Relaxed structures: In2GaAs3

In In2GaAs3, every As atom was replaced by P or Sb. Each began in the structure of In2GaAs3, and the atoms and the lattice relaxed within its symmetry.

In2GaAs3 (Imm2), relaxed in LDA (VASP):
{"group": "Imm2", "cell": {"a": 4.163, "b": 12.499, "c": 5.903}, "sites": [["As", "2a", 0, 0, 0.9753], ["As", "4d", 0, 0.3407, 0.0131], ["Ga", "2b", 0, 0.5, 0.2491], ["In", "4d", 0, 0.1642, 0.2497]]}

In2GaP3 (Imm2), relaxed in LDA (VASP):
{"group": "Imm2", "cell": {"a": 4.013, "b": 12.055, "c": 5.697}, "sites": [["Ga", "2b", 0, 0.5, 0.249], ["In", "4d", 0, 0.164, 0.2496], ["P", "2a", 0, 0, 0.9738], ["P", "4d", 0, 0.3412, 0.014]]}

In2GaP3 (Imm2), held on the lattice of In2GaAs3, relaxed in LDA (VASP):
{"group": "Imm2", "cell": {"a": 4.163, "b": 12.499, "c": 5.903}, "sites": [["Ga", "2b", 0, 0.5, 0.2471], ["In", "4d", 0, 0.1641, 0.2506], ["P", "2a", 0, 0, 0.9754], ["P", "4d", 0, 0.3409, 0.0132]]}
